Tetragonal LaSi2Al2 from first principles

LaSi2Al2 was built from LaGa2Al2 (I4/mmm) by replacing Ga by Si.

How was it computed?
Our DFT code relaxed the cell in r2SCAN, with our DFT code's soft PAW datasets, plane waves to 500 eV, Gaussian smearing of 0.1 eV. A copy was also relaxed with PBEsol (our DFT code).

Computing times, on virtual CPUs of a shared AMD EPYC server
Method | k-points | One run
r2SCAN (our DFT code) | 9×9×9 | 20 s on 1 CPU
PBEsol (our DFT code) | 9×9×9 | 14 s on 1 CPU
SCAN (GPAW) | 9×9×9 | not given
HSE06 (our DFT code) | 7×7×7 | 34 s on 2 CPUs
HISS (our DFT code) | 7×7×7 | 45 s on 2 CPUs
One run is the wall time to compute the 5-atom cell from scratch, at fixed geometry with those k-points, plus any analysis of its bands, orbitals and charges, which differs between methods.

The plasma energy is the unscreened one, from the bands' slopes on the Fermi surface, which was sampled on a fine grid of its own, and not on the k-mesh. It is not the plasmon's energy, which is shifted by transitions between bands. Among metals that have been measured, Drude fits to optical data mostly come within 10% of such values for simple and noble metals. They are up to about 40% lower for transition metals and their compounds, and lower still for strongly correlated ones. The mean over directions is a root mean square. The resistivity is only the part that phonons cause in a perfect, ordered crystal, by the Boltzmann equation with harmonic phonons and no thermal expansion. In tests, half of 74 compounds measured 1.1 to 2 times r2SCAN's value, or 1.2 to 2.1 times PBEsol's, in part from their defects. A quarter measured more, carbides often several times as much, and a few about a third less than was computed. The mean over directions is the inverse of the mean conductivity, and is near a polycrystal's value.

Where are the atoms?
data_LaSi2Al2
_symmetry_space_group_name_H-M 'I4/mmm'
_symmetry_Int_Tables_number 139
_cell_length_a 4.145
_cell_length_b 4.145
_cell_length_c 11.204
_cell_angle_alpha 90
_cell_angle_beta 90
_cell_angle_gamma 90
loop_
_atom_site_label
_atom_site_fract_x
_atom_site_fract_y
_atom_site_fract_z
Al1 0 0.5 0.25
Si1 0 0 0.3831
La1 0 0 0

What is known of its stability?
At 0 K, r2SCAN finds no imaginary vibration in a supercell of 135 atoms.

What does the calculation predict?
Formation energy (eV/atom): r2SCAN gives −0.408, PBEsol gives −0.438
Volume per atom (Å³): r2SCAN gives 19.25, PBEsol gives 18.80
Resistivity from phonons at 300 K (mean over directions), in μΩ cm: r2SCAN gives 31.6, PBEsol gives 22.7
Drude plasma energy (mean over directions), in eV: r2SCAN gives 5.46, PBEsol gives 5.66

It has no band gap in r2SCAN. It has none in HSE06 or HISS either.